Computed properties of PbZnSe2 (Pmc21)

PbZnSe2 was derived from PbCdSe2 (Pmc21; itself made from CdSe by substitution) by replacing Cd by Zn.

Structure relaxed by HSE06 in the program VASP. Also run on that structure: the hybrid SCAN0 (VASP). Relaxed separately: r2SCAN (VASP) and the machine-learned potential MACE-MPA-0.

Computing times, on virtual CPUs of a shared Intel Xeon server
Method | k-points | One run
HSE06 (VASP) | 3×2×2 | 7.5 min on 2 CPUs
r2SCAN (VASP) | 5×3×4 | 5.7 min on 1 CPU
SCAN0 (VASP) | 3×2×2 | 2.8 min on 4 CPUs
MACE-MPA-0 | n/a | under 1 s on 1 CPU
One run is the wall time to compute the 8-atom cell from scratch, at fixed geometry with those k-points, plus any analysis of its bands, orbitals and charges, which differs between methods. Semilocal runs correct the energies, forces and stresses of HSE06 (VASP) for a coarse k-mesh, and a single run's time leaves them out.

A machine-learned potential finds that this structure, once disturbed, distorts and gains at least 29 meV per atom. The SCAN0 k-mesh misses a band edge, which was reached by a step of 0.55 eV along the r2SCAN bands. Spin-orbit coupling is left out of the properties listed below, though the crystal holds Pb. Optical values are for the mean permittivity over polarisations, from direct transitions, broadened by 0.1 eV or more, and lack excitons, local fields and phonons. They have a k-mesh of their own (10×6×8), which can leave them a few per cent off. For SCAN0 they come from the transitions of r2SCAN, all moved by the difference between the direct gaps, which can jump by a few tenths of an eV where that gap changes its k-point or its bands. For HSE06 they come from its own bands, often on a coarser mesh. The onset of absorption is not the band gap. In tests on known crystals, it was typically 23% too low in PBEsol and 8% too low in r2SCAN, but 9% too high with the hybrid HSE06. In tests on transparent crystals, the index at 589 nm was typically 11% too high in PBEsol and 6% too high in r2SCAN, and 3 or 4% off with the hybrid HSE06. SCAN0 is a global hybrid on the meta-GGA SCAN. SCAN0 typically makes a semiconductor's gap 0.7 eV too wide. The HSE06 k-mesh is coarse, which can put its gap about 0.1 eV off.

The crystal is orthorhombic, Pmc21 (No. 26), with a = 4.109 Å, b = 9.070 Å, c = 6.530 Å. Its sites are Se 2a (0, 0.383, 0.377), 2b (1/2, 0.220, 0.904); Zn 2a (0, 0.645, 0.496); Pb 2b (1/2, 0.182, 0.474). Zn has 4 Se at 2.47 to 2.50 Å; Pb has 3 Se at 2.82 to 2.83 Å.

Property | HSE06 | r2SCAN | MACE-MPA-0 | SCAN0
Band gap (eV) | 1.78 | 1.25 | n/a | 2.49
Formation energy (eV/atom) | −0.633 | −0.645 | −0.555 | n/a
Volume per atom (Å³) | 30.42 | 30.03 | 31.01 | n/a
Onset of strong absorption (10 per μm), in eV | 3.05 | 2.62 | n/a | 3.66
Reflectance at 589 nm (%) | 22.3 | 27.4 | n/a | 20.3
Refractive index at 589 nm | 2.79 | 3.20 | n/a | 2.64

In HSE06 the gap is indirect. PBEsol in the program VASP disagrees on the reflectance at 589 nm, giving 35.0%.

At 0 K, PBEsol in the program VASP finds it unstable against strain.